Relaxed structures: CdSnZn2O4

In CdSnZn2O4, every Sn atom was replaced by Cu or Ge. Each began in the structure of CdSnZn2O4, and the atoms and the lattice relaxed within its symmetry.

CdCuZn2O4 (P2/m), unstable to distortion according to a learned potential, relaxed in PBEsol (GPAW):
{"group": "P2/m", "cell": {"a": 5.352, "b": 3.083, "c": 5.364, "beta": 107.38}, "sites": [["Cd", "1f", 0, 0.5, 0.5], ["Cu", "1a", 0, 0, 0], ["O", "2m", 0.2459, 0, 0.7933], ["O", "2n", 0.2923, 0.5, 0.2715], ["Zn", "1e", 0.5, 0.5, 0], ["Zn", "1g", 0.5, 0, 0.5]]}

CdGeZn2O4 (P2/m), unstable to distortion according to a learned potential, relaxed in PBEsol (GPAW):
{"group": "P2/m", "cell": {"a": 5.446, "b": 3.151, "c": 5.551, "beta": 109.26}, "sites": [["Cd", "1e", 0.5, 0.5, 0], ["Ge", "1a", 0, 0, 0], ["O", "2m", 0.2409, 0, 0.7221], ["O", "2n", 0.2589, 0.5, 0.2784], ["Zn", "1f", 0, 0.5, 0.5], ["Zn", "1g", 0.5, 0, 0.5]]}

CdGeZn2O4 (P2/m), held on the lattice of CdSnZn2O4, relaxed in r2SCAN (VASP):
{"group": "P2/m", "cell": {"a": 5.523, "b": 3.239, "c": 5.727, "beta": 108.42}, "sites": [["Cd", "1e", 0.5, 0.5, 0], ["Ge", "1a", 0, 0, 0], ["O", "2m", 0.2464, 0, 0.725], ["O", "2n", 0.2542, 0.5, 0.2806], ["Zn", "1f", 0, 0.5, 0.5], ["Zn", "1g", 0.5, 0, 0.5]]}

CdGeZn2O4 (P2/m), held on the lattice of CdSnZn2O4, relaxed in PBEsol (GPAW):
{"group": "P2/m", "cell": {"a": 5.492, "b": 3.222, "c": 5.702, "beta": 108.65}, "sites": [["Cd", "1e", 0.5, 0.5, 0], ["Ge", "1a", 0, 0, 0], ["O", "2m", 0.2457, 0, 0.7247], ["O", "2n", 0.2546, 0.5, 0.279], ["Zn", "1f", 0, 0.5, 0.5], ["Zn", "1g", 0.5, 0, 0.5]]}
